Computed properties of Ga2AlAs2Bi (I-4m2)

Ga2AlAs2Bi was modelled from Ga2AlAs2Sb (I-4m2; itself made from GaAs by substitution) by replacing Sb by Bi.

How was it computed?
We optimised the atoms and lattice with plane-wave PBE in VASP, keeping the symmetry. For comparison we relaxed it with the machine-learned potential PET-MAD-S 1.6 and PBEsol+D3(BJ) (GPAW).

Computing times, on virtual CPUs of a shared server
Method | k-points | One run
PBE (VASP) | 6×6×6 | not given
PBEsol+D3(BJ) (GPAW) | 6×6×6 | 3.6 min on 2 CPUs
r2SCAN (GPAW) | 6×6×6 | 14 min on 2 CPUs
PET-MAD-S 1.6 | n/a | under 1 s on 1 CPU
One run is the wall time to compute the 6-atom cell from scratch, at fixed geometry with those k-points, plus any analysis of its bands, orbitals and charges, which differs between methods.

What does the calculation predict?
Property | Method and value
Formation energy (eV/atom) | PBE gives −0.216, PET-MAD-S 1.6 gives −0.315, PBEsol+D3(BJ) gives −0.129
Volume per atom (Å³) | PBE gives 26.64, PET-MAD-S 1.6 gives 25.69, PBEsol+D3(BJ) gives 24.84
Bulk modulus (GPa) | PBE gives 52, PET-MAD-S 1.6 gives 58
Highest TO phonon at Γ (cm⁻¹) | PBE gives 332, PET-MAD-S 1.6 gives 354

It has no band gap in PBE.

What is known of its stability?
At 0 K, PBE finds no imaginary vibration at the zone centre.

Where are the atoms?
data_Ga2AlAs2Bi
_symmetry_space_group_name_H-M 'I-4m2'
_symmetry_Int_Tables_number 119
_cell_length_a 4.228
_cell_length_b 4.228
_cell_length_c 17.879
_cell_angle_alpha 90
_cell_angle_beta 90
_cell_angle_gamma 90
loop_
_atom_site_label
_atom_site_fract_x
_atom_site_fract_y
_atom_site_fract_z
Al1 0 0 0
Ga1 0 0 0.3451
As1 0 0.5 0.0765
Bi1 0.5 0 0.25

Al has 4 As at 2.52 Å.